Relaxed structures: PdNi3

Films of PdNi3 with (110) faces were cut to different thicknesses. Each has the bulk's composition, and bare surfaces. Indices refer to the conventional cell of the ordered crystal (P4/mmm). On the cubic axes of the simpler crystal in which Ni and Pd aren't told apart, (110) is of the type {100}. The in-plane lattice was held at the bulk's, and all atoms relaxed.

The (110) surface of PdNi3 (P4/mmm), 3.6 Å film, spin-polarized, relaxed in PBEsol (VASP):
8
Lattice="6.949 0 0 0 3.6408 0 0 0 14.8204" pbc="T T F"
Pd 0 0 6.416
Ni 3.475 0 6.599
Ni 1.81 1.82 6.621
Ni 5.139 1.82 6.621
Ni 1.81 0 8.199
Ni 5.139 0 8.199
Ni 3.475 1.82 8.222
Pd 0 1.82 8.405

The (110) surface of PdNi3 (P4/mmm), 5.5 Å film, spin-polarized, relaxed in PBEsol (VASP):
12
Lattice="6.949 0 0 0 3.6408 0 0 0 16.6409" pbc="T T F"
Pd 0 0 6.368
Ni 1.865 1.82 6.61
Ni 5.084 1.82 6.61
Ni 3.475 0 6.68
Ni 1.767 0 8.32
Ni 5.182 0 8.32
Pd 0 1.82 8.32
Ni 3.475 1.82 8.32
Ni 3.475 0 9.96
Ni 1.865 1.82 10.031
Ni 5.084 1.82 10.031
Pd 0 0 10.273

The (110) surface of PdNi3 (P4/mmm), 7.3 Å film, spin-polarized, relaxed in PBEsol (VASP):
16
Lattice="6.949 0 0 0 3.6408 0 0 0 18.4613" pbc="T T F"
Pd 0 0 6.349
Ni 1.904 1.82 6.622
Ni 5.045 1.82 6.622
Ni 3.475 0 6.678
Ni 1.795 0 8.318
Ni 5.154 0 8.318
Pd 0 1.82 8.265
Ni 3.475 1.82 8.386
Ni 3.475 0 10.075
Ni 1.795 1.82 10.143
Ni 5.154 1.82 10.143
Pd 0 0 10.196
Ni 1.904 0 11.839
Ni 5.045 0 11.839
Ni 3.475 1.82 11.783
Pd 0 1.82 12.113
